Relaxed structures: VPdAu

In VPdAu, a fraction x of the Au atoms was replaced by Ag. Every composition used one cell of 12 atoms with 4 of these sites, and the atoms and the lattice relaxed.

VPdAu (C2/c), relaxed in PBEsol:
{"group": "C2/c", "cell": {"a": 4.742, "b": 8.237, "c": 4.748, "beta": 109.08}, "sites": [["Au", "4e", 0, 0.4122, 0.25], ["Pd", "4e", 0, 0.0867, 0.25], ["V", "4e", 0, 0.2477, 0.75]]}

V2Pd2AgAu (C2), spin-polarized, relaxed in PBEsol (doubtful):
{"group": "C2", "cell": {"a": 4.751, "b": 8.237, "c": 4.747, "beta": 109.27}, "sites": [["Ag", "2a", 0, 0.4159, 0], ["Au", "2b", 0, 0.5852, 0.5], ["Pd", "2a", 0, 0.0886, 0], ["Pd", "2b", 0, 0.9123, 0.5], ["V", "2a", 0, 0.7544, 0], ["V", "2b", 0, 0.2436, 0.5]]}

VPdAg (C2/c), relaxed in PBEsol:
{"group": "C2/c", "cell": {"a": 4.759, "b": 8.209, "c": 4.744, "beta": 110.02}, "sites": [["Ag", "4e", 0, 0.4184, 0.75], ["Pd", "4e", 0, 0.09, 0.75], ["V", "4e", 0, 0.2412, 0.25]]}
